Relaxed structures: YGaN2

A uniaxial stress strained YGaN2 along [100]. Positive strain is tensile. Indices refer to the conventional cell of the ordered crystal (P-4m2). The atoms and the rest of the lattice relaxed, so that the only stress is the imposed one.

YGaN2 (P-4m2), -0.5% uniaxial strain along [100], relaxed in r2SCAN (VASP):
{"group": "Pmm2", "cell": {"a": 3.456, "b": 3.472, "c": 4.875}, "sites": [["Ga", "1a", 0, 0, 0.0001], ["N", "1b", 0, 0.5, 0.2133], ["N", "1c", 0.5, 0, 0.7862], ["Y", "1d", 0.5, 0.5, 0.5005]]}

YGaN2 (P-4m2), -0.5% uniaxial strain along [100], relaxed in PBEsol (Quantum ESPRESSO):
{"group": "Pmm2", "cell": {"a": 3.441, "b": 3.457, "c": 4.85}, "sites": [["Ga", "1a", 0, 0, 0.0001], ["N", "1b", 0, 0.5, 0.2143], ["N", "1c", 0.5, 0, 0.7852], ["Y", "1d", 0.5, 0.5, 0.5005]]}

YGaN2 (P-4m2), -0.5% uniaxial strain along [100], relaxed in LDA (VASP):
{"group": "Pmm2", "cell": {"a": 3.406, "b": 3.422, "c": 4.82}, "sites": [["Ga", "1a", 0, 0, 0.0001], ["N", "1b", 0, 0.5, 0.2129], ["N", "1c", 0.5, 0, 0.7866], ["Y", "1d", 0.5, 0.5, 0.5005]]}

YGaN2 (P-4m2), +0.5% uniaxial strain along [100], relaxed in r2SCAN (VASP):
{"group": "Pmm2", "cell": {"a": 3.476, "b": 3.491, "c": 4.838}, "sites": [["Ga", "1a", 0, 0, 0.0001], ["N", "1b", 0, 0.5, 0.213], ["N", "1c", 0.5, 0, 0.7865], ["Y", "1d", 0.5, 0.5, 0.5005]]}

YGaN2 (P-4m2), +0.5% uniaxial strain along [100], relaxed in PBEsol (Quantum ESPRESSO):
{"group": "Pmm2", "cell": {"a": 3.461, "b": 3.476, "c": 4.813}, "sites": [["Ga", "1a", 0, 0, 0.0001], ["N", "1b", 0, 0.5, 0.214], ["N", "1c", 0.5, 0, 0.7855], ["Y", "1d", 0.5, 0.5, 0.5005]]}

YGaN2 (P-4m2), +0.5% uniaxial strain along [100], relaxed in LDA (VASP):
{"group": "Pmm2", "cell": {"a": 3.426, "b": 3.441, "c": 4.782}, "sites": [["Ga", "1a", 0, 0, 0.0001], ["N", "1b", 0, 0.5, 0.2125], ["N", "1c", 0.5, 0, 0.7869], ["Y", "1d", 0.5, 0.5, 0.5005]]}

YGaN2 (P-4m2), +1% uniaxial strain along [100], relaxed in r2SCAN (VASP):
{"group": "Pmm2", "cell": {"a": 3.478, "b": 3.508, "c": 4.818}, "sites": [["Ga", "1a", 0, 0, 0.0001], ["N", "1b", 0, 0.5, 0.2126], ["N", "1c", 0.5, 0, 0.7864], ["Y", "1d", 0.5, 0.5, 0.5009]]}

YGaN2 (P-4m2), +1% uniaxial strain along [100], relaxed in PBEsol (Quantum ESPRESSO):
{"group": "Pmm2", "cell": {"a": 3.463, "b": 3.493, "c": 4.793}, "sites": [["Ga", "1a", 0, 0, 0.0001], ["N", "1b", 0, 0.5, 0.2135], ["N", "1c", 0.5, 0, 0.7854], ["Y", "1d", 0.5, 0.5, 0.5009]]}

YGaN2 (P-4m2), +1% uniaxial strain along [100], relaxed in LDA (VASP):
{"group": "Pmm2", "cell": {"a": 3.428, "b": 3.458, "c": 4.763}, "sites": [["Ga", "1a", 0, 0, 0.0002], ["N", "1b", 0, 0.5, 0.2121], ["N", "1c", 0.5, 0, 0.7868], ["Y", "1d", 0.5, 0.5, 0.5009]]}

YGaN2 (P-4m2), +1% uniaxial strain along [100], other dimensions held, relaxed in r2SCAN (VASP):
{"group": "Pmm2", "cell": {"a": 3.474, "b": 3.508, "c": 4.857}, "sites": [["Ga", "1a", 0, 0, 0.0001], ["N", "1b", 0, 0.5, 0.2131], ["N", "1c", 0.5, 0, 0.7858], ["Y", "1d", 0.5, 0.5, 0.501]]}

YGaN2 (P-4m2), +1% uniaxial strain along [100], other dimensions held, relaxed in PBEsol (Quantum ESPRESSO):
{"group": "Pmm2", "cell": {"a": 3.459, "b": 3.493, "c": 4.832}, "sites": [["Ga", "1a", 0, 0, 0.0001], ["N", "1b", 0, 0.5, 0.2141], ["N", "1c", 0.5, 0, 0.7848], ["Y", "1d", 0.5, 0.5, 0.501]]}

YGaN2 (P-4m2), +1% uniaxial strain along [100], other dimensions held, relaxed in LDA (VASP):
{"group": "Pmm2", "cell": {"a": 3.424, "b": 3.458, "c": 4.801}, "sites": [["Ga", "1a", 0, 0, 0.0001], ["N", "1b", 0, 0.5, 0.2126], ["N", "1c", 0.5, 0, 0.7862], ["Y", "1d", 0.5, 0.5, 0.501]]}
